Hexagonal WTa3Te8 from first principles

WTa3Te8 was modelled from WMo3Se8 (P3m1) by replacing Mo by Ta, then replacing Se by Te.

Method
r2SCAN+rVV10: meta-GGA DFT (VASP), gave the structure
HSE06: hybrid DFT (VASP), at the r2SCAN+rVV10 geometry
rev-vdW-DF2: plane-wave DFT (VASP), relaxed for itself
HSEsol: hybrid DFT (VASP), at the r2SCAN+rVV10 geometry

Computing times, on virtual CPUs of a shared AMD EPYC server
Method | k-points | One run
r2SCAN+rVV10 (VASP) | 9×9×1 | not given
rev-vdW-DF2 (VASP) | 9×9×1 | not given
mBEEF (VASP) | 9×9×1 | not given
SCAN (GPAW) | 9×9×1 | 3.7 min on 6 CPUs
HSEsol (VASP) | 8×8×1 | not given
HSE06 (VASP) | 8×8×1 | not given
One run is the wall time to compute the 12-atom cell from scratch, at fixed geometry with those k-points, plus any analysis of its bands, orbitals and charges, which differs between methods. HSEsol (VASP) takes its exact exchange from every second k-point along each axis. HSE06 (VASP) takes its exact exchange from every second k-point along each axis.

HSE06 tends to make a metal's bands too wide and its moments too large, so a GGA is often nearer to measurement. HSEsol tends to make a metal's bands too wide and its moments too large, so a GGA is often nearer to measurement. HSEsol is HSE06's screened hybrid on PBEsol in place of PBE. The density of states is a broadened average over interpolated bands, and can be 20% or more from the value at the Fermi level itself.

Structure
The crystal is hexagonal (P-6m2). Its primitive cell in POSCAR format:
WTa3Te8
1.0
3.6526 0 0
-1.8263 3.1633 0
0 0 28.2518
Te Ta W
8 3 1
Direct
0 0 0.1826
0 0 0.3121
0 0 0.6846
0 0 0.8141
0.3333 0.6667 0.0607
0.3333 0.6667 0.4336
0.3333 0.6667 0.5632
0.3333 0.6667 0.936
0 0 0.4984
0.3333 0.6667 0.2473
0.3333 0.6667 0.7494
0 0 0.9984

Properties
Method | Formation energy (eV/atom) | Volume per atom (Å³) | Density of states within 0.4 eV of E_F (states/eV per atom)
r2SCAN+rVV10 | −0.304 | 27.20 | 0.53
HSE06 | n/a | n/a | 0.41
rev-vdW-DF2 | −0.237 | 26.58 | 0.60
HSEsol | n/a | n/a | 0.42

It has no band gap in r2SCAN+rVV10, and the states at the Fermi level are mainly Ta d and Te p. It has none in HSEsol or HSE06 either.